Relaxed structures: PbTiO3

Biaxial strain was applied to PbTiO3 in the (001) plane. Positive strain is tensile. The atoms and the rest of the lattice relaxed, so that the only stress is the imposed one.

PbTiO3 (P4mm), +1.2% biaxial strain in the (001) plane, relaxed in LDA (VASP):
{"group": "P4mm", "cell": {"a": 3.911, "c": 3.96}, "sites": [["O", "1b", 0.5, 0.5, 0.982], ["O", "2c", 0, 0.5, 0.4955], ["Pb", "1a", 0, 0, 0.9003], ["Ti", "1b", 0.5, 0.5, 0.4365]]}

PbTiO3 (P4mm), +2.4% biaxial strain in the (001) plane, relaxed in LDA (VASP):
{"group": "P4mm", "cell": {"a": 3.958, "c": 3.909}, "sites": [["O", "1b", 0.5, 0.5, 0.9804], ["O", "2c", 0, 0.5, 0.4941], ["Pb", "1a", 0, 0, 0.9003], ["Ti", "1b", 0.5, 0.5, 0.4409]]}

PbTiO3 (P4mm), +3.6% biaxial strain in the (001) plane, relaxed in LDA (VASP):
{"group": "P4mm", "cell": {"a": 4.004, "c": 3.868}, "sites": [["O", "1b", 0.5, 0.5, 0.9796], ["O", "2c", 0, 0.5, 0.4937], ["Pb", "1a", 0, 0, 0.8981], ["Ti", "1b", 0.5, 0.5, 0.4446]]}

PbTiO3 (P4mm), +3.6% biaxial strain in the (001) plane, other dimensions held, relaxed in LDA (VASP):
{"group": "P4mm", "cell": {"a": 4.004, "c": 4.031}, "sites": [["O", "1b", 0.5, 0.5, 0.9945], ["O", "2c", 0, 0.5, 0.5024], ["Pb", "1a", 0, 0, 0.8771], ["Ti", "1b", 0.5, 0.5, 0.4334]]}
